Ag2InBi2 (P21/m)

Ag2InBi2 was derived from Au2InBi2 (P21/m) by replacing Au by Ag.

How was it computed?
The geometry is from PBEsol (GPAW, 650 eV cutoff) under symmetry constraints. Values from the machine-learned potential PET-OMat-S follow a separate relaxation.

Computing times, on virtual CPUs of a shared Intel Xeon server
Method | k-points | One run
PBEsol (GPAW) | 5×7×3 | 1.9 min on 8 CPUs
r2SCAN (VASP) | 5×7×3 | not given
rMS-RPBEl (VASP) | 5×7×3 | not given
PET-OMat-S | n/a | under 1 s on 1 CPU
One run is the wall time to compute the 10-atom cell from scratch, at fixed geometry with those k-points, plus any analysis of its bands, orbitals and charges, which differs between methods.

The density of states is a broadened average over interpolated bands, and can be 20% or more from the value at the Fermi level itself.

Where are the atoms?
data_Ag2InBi2
_symmetry_space_group_name_H-M 'P21/m'
_symmetry_Int_Tables_number 11
_cell_length_a 5.99
_cell_length_b 4.389
_cell_length_c 9.54
_cell_angle_alpha 90
_cell_angle_beta 93.34
_cell_angle_gamma 90
loop_
_atom_site_label
_atom_site_fract_x
_atom_site_fract_y
_atom_site_fract_z
In1 0.0038 0.25 0.2569
Ag1 0.1301 0.75 0.4507
Ag2 0.2504 0.75 0.1578
Bi1 0.3899 0.25 0.608
Bi2 0.2845 0.25 0.9492

What is known of its stability?
At 0 K, PET-OMat-S finds it unstable against strain. In PBEsol it is unstable against its elements.

What does the calculation predict?
Property | Method and value
Formation energy (eV/atom) | PBEsol gives 0.067, PET-OMat-S gives 0.066
Volume per atom (Å³) | PBEsol gives 25.04, PET-OMat-S gives 26.69
Density of states at E_F (states/eV per atom) | PBEsol gives 0.44

It has no band gap in PBEsol.